Relaxed structures: TaRu2

In TaRu2, every Ru atom was replaced by Co or Cu. Each began in the structure of TaRu2, and the atoms and the lattice relaxed within its symmetry.

TaCu2 (Fd-3m), relaxed in PBE (GPAW):
{"group": "Fd-3m", "origin": 2, "cell": {"a": 6.934}, "sites": [["Cu", "16d", 0, 0, 0.5], ["Ta", "8a", 0.125, 0.125, 0.125]]}

TaCo2 (Fd-3m), held on the lattice of TaRu2, spin-polarized, relaxed in PBE (GPAW):
{"group": "Fd-3m", "origin": 2, "cell": {"a": 7.2}, "sites": [["Co", "16d", 0, 0, 0.5], ["Ta", "8a", 0.125, 0.125, 0.125]]}
